Relaxed structures: Cs2AuCdO

Films of Cs2AuCdO with (010) faces were cut to different thicknesses. Each has the bulk's composition, and bare surfaces. Indices refer to the conventional cell of the ordered crystal (P21/m). The in-plane lattice was held at the bulk's, and all atoms relaxed.

Cs2AuCdO (P21/m), relaxed in PBEsol:
{"group": "P2_1/m", "cell": {"a": 7.382, "b": 4.805, "c": 8.88, "beta": 106.37}, "sites": [["Au", "2e", 0.3917, 0.25, 0.6359], ["Cd", "2e", 0.44, 0.25, 0.3232], ["Cs", "2e", 0.0817, 0.75, 0.3473], ["Cs", "2e", 0.2252, 0.75, 0.9781], ["O", "2e", 0.1611, 0.25, 0.1799]]}

Cs2AuCdO (P21/m), relaxed in r2SCAN+D3(BJ):
{"group": "P2_1/m", "cell": {"a": 7.423, "b": 4.865, "c": 8.755, "beta": 105.52}, "sites": [["Au", "2e", 0.395, 0.25, 0.6438], ["Cd", "2e", 0.4415, 0.25, 0.3205], ["Cs", "2e", 0.0818, 0.75, 0.3486], ["Cs", "2e", 0.2259, 0.75, 0.9726], ["O", "2e", 0.1631, 0.25, 0.1823]]}

The (010) surface of Cs2AuCdO (P21/m), 4.9 Å film, relaxed in r2SCAN:
10
Lattice="8.9594 -0.0315 0 -2.0336 7.1919 0 0 0 15.4317" pbc="T T F"
Cs 3.419 6.755 6.031
Cs -0.722 5.042 6.192
Cd 2.575 2.027 6.259
O 2.733 0.009 6.556
Au 4.797 3.419 7.111
Au 2.128 3.741 8.32
O 4.193 7.151 8.876
Cs 7.648 2.118 9.239
Cd 4.351 5.133 9.172
Cs 3.507 0.405 9.401

The (010) surface of Cs2AuCdO (P21/m), 4.9 Å film, relaxed in PBEsol:
10
Lattice="8.8799 -0.0553 0 -2.0351 7.0961 0 0 0 15.4317" pbc="T T F"
Cs 3.433 6.652 6.079
Cd 2.606 1.944 6.235
Cs -0.652 4.883 6.156
O 0.733 7.022 6.486
Au 4.742 3.388 7.163
Au 2.102 3.653 8.269
O 6.112 0.019 8.946
Cd 4.239 5.097 9.197
Cs 7.497 2.157 9.276
Cs 3.411 0.389 9.352

The (010) surface of Cs2AuCdO (P21/m), 4.9 Å film, relaxed in r2SCAN+D3(BJ):
10
Lattice="8.7549 -0.0146 0 -1.9738 7.1557 0 0 0 15.4317" pbc="T T F"
Cs 3.416 6.778 6.038
Cs -0.706 4.994 6.125
Cd 2.483 2.029 6.258
O 2.658 0.012 6.543
Au 4.712 3.416 7.092
Au 2.069 3.725 8.339
O 4.123 7.129 8.889
Cd 4.298 5.112 9.174
Cs 7.487 2.147 9.307
Cs 3.365 0.363 9.394

The (010) surface of Cs2AuCdO (P21/m), 7.3 Å film, relaxed in r2SCAN:
15
Lattice="8.9594 -0.0315 0 -2.0336 7.1919 0 0 0 17.8633" pbc="T T F"
Cd 2.04 1.819 5.733
Cs 6.816 0.177 5.976
O 0.648 0.374 6.059
Cs -0.616 4.967 6.18
Au 3.672 3.615 6.811
O 6.723 -0.019 8.932
Cs 4.162 0.919 8.932
Cs 0.214 1.206 8.932
Au 1.803 4.421 8.932
Cd 4.586 5.087 8.932
Au 3.672 3.615 11.053
Cs -0.616 4.967 11.683
O 0.648 0.374 11.804
Cs 6.816 0.177 11.887
Cd 2.04 1.819 12.131

The (010) surface of Cs2AuCdO (P21/m), 7.3 Å film, relaxed in PBEsol:
15
Lattice="8.8799 -0.0553 0 -2.0351 7.0961 0 0 0 17.8633" pbc="T T F"
Cd 1.969 1.759 5.735
Cs 6.806 0.087 5.982
O 0.639 0.259 5.999
Cs -0.496 4.851 6.12
Au 3.419 3.639 6.862
O 6.745 0.059 8.932
Cs 0.373 1.055 8.932
Cs 4.245 1.072 8.932
Au 1.666 4.462 8.932
Cd 4.433 5.093 8.932
Au 3.419 3.639 11.002
Cs -0.496 4.851 11.743
Cs 6.806 0.087 11.882
O 0.639 0.259 11.865
Cd 1.969 1.759 12.128

The (010) surface of Cs2AuCdO (P21/m), 7.3 Å film, relaxed in r2SCAN+D3(BJ):
15
Lattice="8.7549 -0.0146 0 -1.9738 7.1557 0 0 0 17.8633" pbc="T T F"
Cd 2.061 1.885 5.897
Cs 6.533 0.217 6.014
O 0.602 0.52 6.282
Cs -0.7 5.035 6.337
Au 4.017 3.442 6.797
Cs 3.795 0.651 8.932
Cs -0.251 1.584 8.932
Au 2.008 4.164 8.932
Cd 4.723 4.974 8.932
O 4.422 7.031 8.932
Au 4.017 3.442 11.066
Cs -0.7 5.035 11.526
O 0.602 0.52 11.581
Cs 6.533 0.217 11.849
Cd 2.061 1.885 11.966

The (010) surface of Cs2AuCdO (P21/m), 9.7 Å film, relaxed in r2SCAN:
20
Lattice="8.9594 -0.0315 0 -2.0336 7.1919 0 0 0 20.295" pbc="T T F"
Cs -1.323 6.049 5.928
Au 5.583 3.108 6.073
Cs 3.105 6.747 6.319
O 2.422 0.722 6.973
Cd 2.982 2.721 6.994
Cs -0.465 1.903 7.921
O 5.628 6.387 8.042
Cd 5.156 4.404 8.528
Au 2.315 3.881 9.35
Cs 0.449 7.015 9.619
Cs 6.477 0.146 10.676
Au 4.611 3.28 10.945
Cd 1.77 2.756 11.767
O 1.298 0.773 12.253
Cs 7.391 5.257 12.374
Cd 3.944 4.44 13.301
O 4.504 6.439 13.322
Cs 3.821 0.413 13.976
Au 1.343 4.053 14.222
Cs 8.249 1.112 14.367

The (010) surface of Cs2AuCdO (P21/m), 9.7 Å film, relaxed in PBEsol:
20
Lattice="8.8799 -0.0553 0 -2.0351 7.0961 0 0 0 20.295" pbc="T T F"
Cs -1.443 6.06 5.931
Au 5.563 3.048 6.124
Cs 3.017 6.665 6.365
O 2.347 0.709 7.003
Cd 2.974 2.682 7.032
Cs -0.473 1.936 7.961
O 5.504 6.355 8.036
Cd 5.048 4.37 8.512
Au 2.283 3.824 9.382
Cs 0.421 6.897 9.616
Cs 6.424 0.144 10.679
Au 4.561 3.217 10.913
Cd 1.797 2.671 11.783
O 1.341 0.686 12.259
Cs 7.318 5.104 12.334
Cd 3.871 4.358 13.263
O 4.497 6.332 13.292
Cs 3.828 0.376 13.93
Au 1.282 3.993 14.171
Cs 8.288 0.981 14.364

The (010) surface of Cs2AuCdO (P21/m), 9.7 Å film, relaxed in r2SCAN+D3(BJ):
20
Lattice="8.7549 -0.0146 0 -1.9738 7.1557 0 0 0 20.295" pbc="T T F"
Cs -1.176 6.076 5.865
Au 5.523 3.215 6.061
Cs 3.135 6.82 6.428
O 2.422 0.81 6.961
Cd 2.964 2.812 7.022
Cs -0.412 1.966 7.882
O 5.742 6.386 8.13
Cd 5.166 4.428 8.59
Au 2.257 3.93 9.369
Cs 0.234 6.88 9.542
Cs 6.547 0.261 10.753
Au 4.524 3.211 10.926
Cd 1.615 2.713 11.705
O 1.039 0.755 12.165
Cs 7.194 5.175 12.413
Cd 3.817 4.329 13.273
O 4.359 6.331 13.334
Cs 3.646 0.321 13.867
Au 1.258 3.926 14.234
Cs 7.957 1.065 14.43
